Crystal record: Ta3NbNi4Pt4 (Pmm2)

This crystal was built from NbPt2 (Immm) by making a 2 + 2 superlattice of Pt and Ni (100) planes, then replacing 75% of the Nb by Ta in an ordered pattern.

We optimised the atoms and lattice with plane-wave PBEsol in VASP, keeping the symmetry.

Computing times, on virtual CPUs of a shared AMD EPYC server
Method | k-points | One run
PBEsol (VASP) | 9×6×4 | not given
r2SCAN (Quantum ESPRESSO) | 9×6×4 | 22 min on 16 CPUs
MS-PBEl (VASP) | 9×6×4 | not given
One run is the wall time to compute the 12-atom cell from scratch, at fixed geometry with those k-points, plus any analysis of its bands, orbitals and charges, which differs between methods.

The properties listed below are for a state with no moment on Ni. The density of states is a broadened average over interpolated bands, and can be 20% or more from the value at the Fermi level itself.

data_Ta3NbNi4Pt4
_symmetry_space_group_name_H-M 'Pmm2'
_symmetry_Int_Tables_number 25
_cell_length_a 3.711
_cell_length_b 8.212
_cell_length_c 5.606
_cell_angle_alpha 90
_cell_angle_beta 90
_cell_angle_gamma 90
loop_
_atom_site_label
_atom_site_fract_x
_atom_site_fract_y
_atom_site_fract_z
Nb1 0 0 0.9836
Ta1 0 0 0.4948
Ta2 0.5 0.5 0.7655
Ta3 0.5 0.5 0.2549
Ni1 0 0.3376 0.9954
Pt1 0 0.3282 0.5208
Ni2 0.5 0.163 0.7548
Pt2 0.5 0.1719 0.2297

Property | PBEsol
Formation energy (eV/atom) | −0.527
Volume per atom (Å³) | 14.24
Density of states within 0.4 eV of E_F (states/eV per atom) | 0.65

It has no band gap in PBEsol. The machine-learned potential SevenNet-l3i5 has no result, as it relaxes the crystal to another structure.